Relaxed structures: WCr

Films of WCr with (001) faces were cut to different thicknesses. Each has the bulk's composition, and bare surfaces. Indices refer to the conventional cell of the ordered crystal (Imma). On the cubic axes of the simpler crystal in which Cr and W aren't told apart, (001) is of the type {110}. The in-plane lattice was held at the bulk's, and all atoms relaxed.

WCr (Imma), relaxed in r2SCAN:
{"group": "Imma", "cell": {"a": 3.023, "b": 4.257, "c": 8.542}, "sites": [["Cr", "4e", 0, 0.25, 0.6276], ["W", "4e", 0, 0.25, 0.1209]]}

WCr (Imma), relaxed in PBEsol:
{"group": "Imma", "cell": {"a": 3.006, "b": 4.235, "c": 8.502}, "sites": [["Cr", "4e", 0, 0.25, 0.3728], ["W", "4e", 0, 0.25, 0.8787]]}

WCr (Imma), relaxed in r2SCAN+rVV10:
{"group": "Imma", "cell": {"a": 3.015, "b": 4.247, "c": 8.522}, "sites": [["Cr", "4e", 0, 0.25, 0.3724], ["W", "4e", 0, 0.25, 0.8792]]}

The (001) surface of WCr (Imma), 4.3 Å film, relaxed in r2SCAN:
4
Lattice="4.2573 0 0 0 3.0228 0 0 0 15.1629" pbc="T T F"
W 1.064 1.511 6.589
Cr 3.193 0 6.658
Cr 1.064 0 8.505
W 3.193 1.511 8.574

The (001) surface of WCr (Imma), 4.3 Å film, relaxed in PBEsol:
4
Lattice="4.2346 0 0 0 3.0064 0 0 0 15.1629" pbc="T T F"
W 1.059 1.503 6.59
Cr 3.176 0 6.663
Cr 1.059 0 8.5
W 3.176 1.503 8.573

The (001) surface of WCr (Imma), 4.3 Å film, relaxed in r2SCAN+rVV10:
4
Lattice="4.2474 0 0 0 3.0151 0 0 0 15.1629" pbc="T T F"
W 1.062 1.508 6.587
Cr 3.186 0 6.657
Cr 1.062 0 8.506
W 3.186 1.508 8.576

The (001) surface of WCr (Imma), 8.5 Å film, relaxed in r2SCAN:
8
Lattice="4.2573 0 0 0 3.0228 0 0 0 19.4137" pbc="T T F"
W 1.064 1.511 6.549
Cr 3.193 0 6.613
W 3.193 1.511 8.586
Cr 1.064 0 8.661
W 3.193 0 10.827
Cr 1.064 1.511 10.753
Cr 3.193 1.511 12.801
W 1.064 0 12.865

The (001) surface of WCr (Imma), 8.5 Å film, relaxed in PBEsol:
8
Lattice="4.2346 0 0 0 3.0064 0 0 0 19.4137" pbc="T T F"
Cr 3.176 0 6.632
W 1.059 1.503 6.554
W 3.176 1.503 8.601
Cr 1.059 0 8.664
Cr 1.059 1.503 10.75
W 3.176 0 10.813
Cr 3.176 1.503 12.782
W 1.059 0 12.859

The (001) surface of WCr (Imma), 8.5 Å film, relaxed in r2SCAN+rVV10:
8
Lattice="4.2474 0 0 0 3.0151 0 0 0 19.4137" pbc="T T F"
W 1.062 1.508 6.549
Cr 3.186 0 6.616
W 3.186 1.508 8.59
Cr 1.062 0 8.664
Cr 1.062 1.508 10.749
W 3.186 0 10.824
Cr 3.186 1.508 12.798
W 1.062 0 12.864

The (001) surface of WCr (Imma), 12.8 Å film, relaxed in r2SCAN:
12
Lattice="4.2573 0 0 0 3.0228 0 0 0 23.6644" pbc="T T F"
W 1.064 1.511 6.549
Cr 3.193 0 6.603
Cr 1.064 0 8.644
W 3.193 1.511 8.585
Cr 1.064 1.511 10.739
W 3.193 0 10.8
W 1.064 0 12.865
Cr 3.193 1.511 12.925
Cr 3.193 0 15.021
W 1.064 1.511 15.08
Cr 1.064 0 17.062
W 3.193 1.511 17.116

The (001) surface of WCr (Imma), 12.8 Å film, relaxed in PBEsol:
12
Lattice="4.2346 0 0 0 3.0064 0 0 0 23.6644" pbc="T T F"
Cr 3.176 0 6.637
W 1.059 1.503 6.566
W 3.176 1.503 8.605
Cr 1.059 0 8.656
Cr 1.059 1.503 10.746
W 3.176 0 10.802
W 1.059 0 12.863
Cr 3.176 1.503 12.919
Cr 3.176 0 15.009
W 1.059 1.503 15.059
Cr 1.059 0 17.027
W 3.176 1.503 17.099

The (001) surface of WCr (Imma), 12.8 Å film, relaxed in r2SCAN+rVV10:
12
Lattice="4.2474 0 0 0 3.0151 0 0 0 23.6644" pbc="T T F"
Cr 3.186 0 6.611
W 1.062 1.508 6.554
W 3.186 1.508 8.592
Cr 1.062 0 8.652
Cr 1.062 1.508 10.741
W 3.186 0 10.803
W 1.062 0 12.862
Cr 3.186 1.508 12.924
Cr 3.186 0 15.013
W 1.062 1.508 15.073
Cr 1.062 0 17.054
W 3.186 1.508 17.11

The (001) surface of WCr (Imma), 17.0 Å film, relaxed in r2SCAN:
16
Lattice="4.2573 0 0 0 3.0228 0 0 0 27.9152" pbc="T T F"
W 1.064 1.511 6.525
Cr 3.193 0 6.59
Cr 1.064 0 8.631
W 3.193 1.511 8.569
Cr 1.064 1.511 10.727
W 3.193 0 10.792
W 1.064 0 12.855
Cr 3.193 1.511 12.906
Cr 3.193 0 15.009
W 1.064 1.511 15.06
W 3.193 1.511 17.123
Cr 1.064 0 17.188
W 3.193 0 19.346
Cr 1.064 1.511 19.284
Cr 3.193 1.511 21.325
W 1.064 0 21.39

The (001) surface of WCr (Imma), 17.0 Å film, relaxed in PBEsol:
16
Lattice="4.2346 0 0 0 3.0064 0 0 0 27.9152" pbc="T T F"
Cr 3.176 0 6.632
W 1.059 1.503 6.555
W 3.176 1.503 8.601
Cr 1.059 0 8.655
Cr 1.059 1.503 10.743
W 3.176 0 10.803
W 1.059 0 12.862
Cr 3.176 1.503 12.908
Cr 3.176 0 15.007
W 1.059 1.503 15.053
W 3.176 1.503 17.112
Cr 1.059 0 17.172
W 3.176 0 19.314
Cr 1.059 1.503 19.26
Cr 3.176 1.503 21.283
W 1.059 0 21.361

The (001) surface of WCr (Imma), 17.0 Å film, relaxed in r2SCAN+rVV10:
16
Lattice="4.2474 0 0 0 3.0151 0 0 0 27.9152" pbc="T T F"
W 1.062 1.508 6.537
Cr 3.186 0 6.603
Cr 1.062 0 8.645
W 3.186 1.508 8.582
Cr 1.062 1.508 10.733
W 3.186 0 10.8
W 1.062 0 12.858
Cr 3.186 1.508 12.91
Cr 3.186 0 15.006
W 1.062 1.508 15.058
W 3.186 1.508 17.116
Cr 1.062 0 17.182
W 3.186 0 19.334
Cr 1.062 1.508 19.27
Cr 3.186 1.508 21.312
W 1.062 0 21.379
